Ti2NbVO8 (Cm)

The starting structure is that of VO2 (C2/m), with 1/2 of the V replaced by Ti and 1/4 of the V replaced by Nb in one ordered arrangement.

Method
PBEsol: plane-wave DFT (VASP), gave the structure
PET-OMat-S+D3(BJ): machine-learned potential, relaxed for itself

Computing times, on virtual CPUs of a shared server
Method | k-points | One run
PBEsol (VASP) | 8×8×4 | 3.4 min on 12 CPUs
r2SCAN (VASP) | 8×8×4 | 10 min on 16 CPUs
PET-OMat-S+D3(BJ) | n/a | under 1 s on 1 CPU
One run is the wall time to compute the 12-atom cell from scratch, at fixed geometry with those k-points, plus any analysis of its bands, orbitals and charges, which differs between methods.

PBEsol often misses the gap of magnetic compounds like this one. The spins were started parallel, and another order may lie lower.

Structure
Monoclinic, Cm (No. 8), with a = 12.334 Å, b = 3.779 Å, c = 6.563 Å, β = 107.1°
O 2a (0.6338, 0, 0.004), 2a (0.3602, 0, 0.997), 2a (0.7628, 0, 0.648), 2a (0.2377, 0, 0.350), 2a (0.5593, 0, 0.367), 2a (0.4424, 0, 0.630), 2a (0.8655, 0, 0.302), 2a (0.1388, 0, 0.704)
Ti 2a (0.5979, 0, 0.700), 2a (0.4000, 0, 0.290)
V 2a (0.3034, 0, 0.719)
Nb 2a (0.6983, 0, 0.289)

Ti has 6 O at 1.84 to 2.16 Å; Nb has 6 O at 1.80 to 2.26 Å; V has 6 O at 1.75 to 2.32 Å.

Stability
At 0 K, PET-OMat-S+D3(BJ) finds no imaginary vibration at the zone centre.

Properties
Property | PBEsol | PET-OMat-S+D3(BJ)
Formation energy (eV/atom) | −2.844 | n/a
Spin moment per atom (μB) | 0.16 | n/a
Volume per atom (Å³) | 12.18 | 12.74
Bulk modulus (GPa) | n/a | 168

It has no band gap in PBEsol.